Relaxed structures: Mo3ReS8

A uniaxial stress strained Mo3ReS8 along [010]. Positive strain is tensile. Indices refer to the conventional cell of the ordered crystal (Pmm2). On the hexagonal axes of the simpler crystal in which Mo and Re aren't told apart, [010] is of the type <0001>. The atoms and the rest of the lattice relaxed, so that the only stress is the imposed one.

Mo3ReS8 (Pmm2), +0.5% uniaxial strain along [010], relaxed in PBE+D3(BJ) (VASP):
{"group": "Pmm2", "cell": {"a": 3.134, "b": 12.103, "c": 5.45}, "sites": [["Mo", "1a", 0, 0, 0.3157], ["Mo", "1b", 0, 0.5, 0.6664], ["Mo", "1d", 0.5, 0.5, 0.1659], ["Re", "1c", 0.5, 0, 0.8518], ["S", "2g", 0, 0.1254, 0.6659], ["S", "2g", 0, 0.3703, 0.3333], ["S", "2h", 0.5, 0.1347, 0.168], ["S", "2h", 0.5, 0.3701, 0.833]]}

Mo3ReS8 (Pmm2), +1% uniaxial strain along [010], relaxed in PBE+D3(BJ) (VASP):
{"group": "Pmm2", "cell": {"a": 3.133, "b": 12.163, "c": 5.448}, "sites": [["Mo", "1a", 0, 0, 0.3156], ["Mo", "1b", 0, 0.5, 0.6664], ["Mo", "1d", 0.5, 0.5, 0.1659], ["Re", "1c", 0.5, 0, 0.852], ["S", "2g", 0, 0.1249, 0.6659], ["S", "2g", 0, 0.3708, 0.3332], ["S", "2h", 0.5, 0.1342, 0.168], ["S", "2h", 0.5, 0.3707, 0.8329]]}

Mo3ReS8 (Pmm2), +1.5% uniaxial strain along [010], relaxed in PBE+D3(BJ) (VASP):
{"group": "Pmm2", "cell": {"a": 3.132, "b": 12.224, "c": 5.448}, "sites": [["Mo", "1a", 0, 0, 0.3155], ["Mo", "1b", 0, 0.5, 0.6663], ["Mo", "1d", 0.5, 0.5, 0.1659], ["Re", "1c", 0.5, 0, 0.8522], ["S", "2g", 0, 0.1243, 0.6659], ["S", "2g", 0, 0.3714, 0.3332], ["S", "2h", 0.5, 0.1337, 0.168], ["S", "2h", 0.5, 0.3713, 0.8329]]}

Mo3ReS8 (Pmm2), +1.5% uniaxial strain along [010], other dimensions held, relaxed in PBE+D3(BJ) (VASP):
{"group": "Pmm2", "cell": {"a": 3.132, "b": 12.224, "c": 5.452}, "sites": [["Mo", "1a", 0, 0, 0.3152], ["Mo", "1b", 0, 0.5, 0.6665], ["Mo", "1d", 0.5, 0.5, 0.166], ["Re", "1c", 0.5, 0, 0.8522], ["S", "2g", 0, 0.1241, 0.6657], ["S", "2g", 0, 0.3715, 0.3334], ["S", "2h", 0.5, 0.1336, 0.1678], ["S", "2h", 0.5, 0.3713, 0.8331]]}
